Relaxed structures: Ni

In pure Ni, one Ni atom in 36 was replaced by Nb, Re or Ir. All runs used one cell of 36 atoms, in which the atoms and the lattice relaxed.

Nb substituting for Ni in Ni (P63/mmc), 1 in 36, spin-polarized, relaxed in r2SCAN:
{"group": "P-6m2", "cell": {"a": 7.382, "c": 8.17}, "sites": [["Nb", "1a", 0, 0, 0], ["Ni", "1b", 0, 0, 0.5], ["Ni", "1c", "1/3", "2/3", 0], ["Ni", "1d", "1/3", "2/3", 0.5], ["Ni", "1e", "2/3", "1/3", 0], ["Ni", "1f", "2/3", "1/3", 0.5], ["Ni", "6l", 0.0011, 0.3373, 0], ["Ni", "6m", 0.3357, 0.0017, 0.5], ["Ni", "6n", 0.1105, 0.5552, 0.2508], ["Ni", "6n", 0.1145, 0.2289, 0.2545], ["Ni", "6n", 0.4441, 0.222, 0.2493]]}

Nb substituting for Ni in Ni (P63/mmc), 1 in 36, spin-polarized, relaxed in PBEsol:
{"group": "P-6m2", "cell": {"a": 7.381, "c": 8.073}, "sites": [["Nb", "1a", 0, 0, 0], ["Ni", "1b", 0, 0, 0.5], ["Ni", "1c", "1/3", "2/3", 0], ["Ni", "1d", "1/3", "2/3", 0.5], ["Ni", "1e", "2/3", "1/3", 0], ["Ni", "1f", "2/3", "1/3", 0.5], ["Ni", "6l", 0.0006, 0.3369, 0], ["Ni", "6m", 0.3359, 0.002, 0.5], ["Ni", "6n", 0.1114, 0.5557, 0.2511], ["Ni", "6n", 0.114, 0.2279, 0.2543], ["Ni", "6n", 0.4436, 0.2218, 0.2491]]}

Re substituting for Ni in Ni (P63/mmc), 1 in 36, spin-polarized, relaxed in r2SCAN:
{"group": "P-6m2", "cell": {"a": 7.365, "c": 8.155}, "sites": [["Ni", "1b", 0, 0, 0.5], ["Ni", "1c", "1/3", "2/3", 0], ["Ni", "1d", "1/3", "2/3", 0.5], ["Ni", "1e", "2/3", "1/3", 0], ["Ni", "1f", "2/3", "1/3", 0.5], ["Ni", "6l", 0.0003, 0.3345, 0], ["Ni", "6m", 0.334, 0.0002, 0.5], ["Ni", "6n", 0.1105, 0.5552, 0.2504], ["Ni", "6n", 0.1127, 0.2253, 0.2508], ["Ni", "6n", 0.446, 0.223, 0.2508], ["Re", "1a", 0, 0, 0]]}

Re substituting for Ni in Ni (P63/mmc), 1 in 36, spin-polarized, relaxed in PBEsol:
{"group": "P-6m2", "cell": {"a": 7.364, "c": 8.057}, "sites": [["Ni", "1b", 0, 0, 0.5], ["Ni", "1c", "1/3", "2/3", 0], ["Ni", "1d", "1/3", "2/3", 0.5], ["Ni", "1e", "2/3", "1/3", 0], ["Ni", "1f", "2/3", "1/3", 0.5], ["Ni", "6l", 0.3341, 0, 0], ["Ni", "6m", 0.3344, 0.0008, 0.5], ["Ni", "6n", 0.1114, 0.5557, 0.2508], ["Ni", "6n", 0.1122, 0.2245, 0.2501], ["Ni", "6n", 0.4451, 0.2226, 0.2506], ["Re", "1a", 0, 0, 0]]}

Ir substituting for Ni in Ni (P63/mmc), 1 in 36, spin-polarized, relaxed in r2SCAN:
{"group": "P-6m2", "cell": {"a": 7.367, "c": 8.167}, "sites": [["Ir", "1a", 0, 0, 0], ["Ni", "1b", 0, 0, 0.5], ["Ni", "1c", "1/3", "2/3", 0], ["Ni", "1d", "1/3", "2/3", 0.5], ["Ni", "1e", "2/3", "1/3", 0], ["Ni", "1f", "2/3", "1/3", 0.5], ["Ni", "6l", 0.0013, 0.3376, 0], ["Ni", "6m", 0.3338, 0.0001, 0.5], ["Ni", "6n", 0.1101, 0.5551, 0.2503], ["Ni", "6n", 0.1128, 0.2256, 0.2525], ["Ni", "6n", 0.4461, 0.223, 0.2507]]}

Ir substituting for Ni in Ni (P63/mmc), 1 in 36, spin-polarized, relaxed in PBEsol:
{"group": "P-6m2", "cell": {"a": 7.375, "c": 8.06}, "sites": [["Ir", "1a", 0, 0, 0], ["Ni", "1b", 0, 0, 0.5], ["Ni", "1c", "1/3", "2/3", 0], ["Ni", "1d", "1/3", "2/3", 0.5], ["Ni", "1e", "2/3", "1/3", 0], ["Ni", "1f", "2/3", "1/3", 0.5], ["Ni", "6l", 0.0003, 0.3366, 0], ["Ni", "6m", 0.3343, 0.0006, 0.5], ["Ni", "6n", 0.1114, 0.5557, 0.2507], ["Ni", "6n", 0.1126, 0.2253, 0.2527], ["Ni", "6n", 0.4454, 0.2227, 0.2506]]}

Ir substituting for Ni in Ni (P63/mmc), 1 in 36, spin-polarized, relaxed in r2SCAN+rVV10:
{"group": "P-6m2", "cell": {"a": 7.345, "c": 8.127}, "sites": [["Ir", "1a", 0, 0, 0], ["Ni", "1b", 0, 0, 0.5], ["Ni", "1c", "1/3", "2/3", 0], ["Ni", "1d", "1/3", "2/3", 0.5], ["Ni", "1e", "2/3", "1/3", 0], ["Ni", "1f", "2/3", "1/3", 0.5], ["Ni", "6l", 0.0012, 0.3376, 0], ["Ni", "6m", 0.334, 0.0002, 0.5], ["Ni", "6n", 0.1103, 0.5552, 0.2503], ["Ni", "6n", 0.1128, 0.2257, 0.2526], ["Ni", "6n", 0.4459, 0.223, 0.2506]]}
